CaTlInCl4 (Cm)

This crystal was built from CaTl2Br4 (C2/m) by replacing 50% of the Tl by In in an ordered pattern, then replacing Br by Cl.

How was it computed?
The geometry is from r2SCAN (our DFT code, 500 eV cutoff) under symmetry constraints. Single-point runs followed with G0W0@HSE06 (VASP). Values from PBEsol (our DFT code) follow a separate relaxation.

Computing times, on virtual CPUs of a shared AMD EPYC server
Method | k-points | One run
r2SCAN (our DFT code) | 7×7×7 | 2 min on 1 CPU
PBEsol (our DFT code) | 7×7×7 | 82 s on 1 CPU
r2SCAN+rVV10+SOC (our DFT code) | 7×7×7 | 1.9 min on 2 CPUs
HSE06 (our DFT code) | 4×4×4 | 49 s on 2 CPUs
DD-RSH-CAM (our DFT code) | 4×4×4 | 1.8 min on 2 CPUs
G0W0@HSE06 (VASP) | 2×2×2 | not given
evGW0@r2SCAN (VASP) | 2×2×2 | not given
One run is the wall time to compute the 7-atom cell from scratch, at fixed geometry with those k-points, plus any analysis of its bands, orbitals and charges, which differs between methods. One run of DD-RSH-CAM (our DFT code) leaves out the run for its permittivity.

The G0W0@HSE06 gap is rough, as its basis and k-mesh aren't fully converged. Spin-orbit coupling is left out of the properties listed below, though the crystal holds Tl.

Where are the atoms?
The crystal is monoclinic (Cm). Its primitive cell in extended XYZ format, in Å:
7
Lattice="0 -4.073 0 -6.6386 2.0365 -0.0371 -2.8681 2.0365 -7.997" pbc="T T T"
Ca -9.493 0 -8.03
Cl -3.673 -2.036 -5.401
Cl -5.877 2.036 -2.614
Cl -1.814 -2.036 -0.393
Cl -7.705 2.036 -7.595
In -5.901 0 -5.572
Tl -3.564 0 -2.531

What does the calculation predict?
Band gap (eV): r2SCAN gives 3.53, G0W0@HSE06 gives 5.09, PBEsol gives 2.99
Formation energy (eV/atom): r2SCAN gives −1.781, PBEsol gives −1.558
Volume per atom (Å³): r2SCAN gives 30.83, PBEsol gives 29.36
Harmonic-mean electron mass (m_e): r2SCAN gives 0.615, PBEsol gives 0.613

In r2SCAN the gap is indirect; the valence edge is mainly Cl p and In s; the conduction edge is mainly Tl p and In p. The self-consistent evGW0@r2SCAN in the program VASP gives a band gap of 5.14 eV. Local-orbital LDA in the program SIESTA disagrees on the volume per atom, giving 25.80 Å³.

What is known of its stability?
At 0 K, r2SCAN finds a vibration that is very soft or unstable.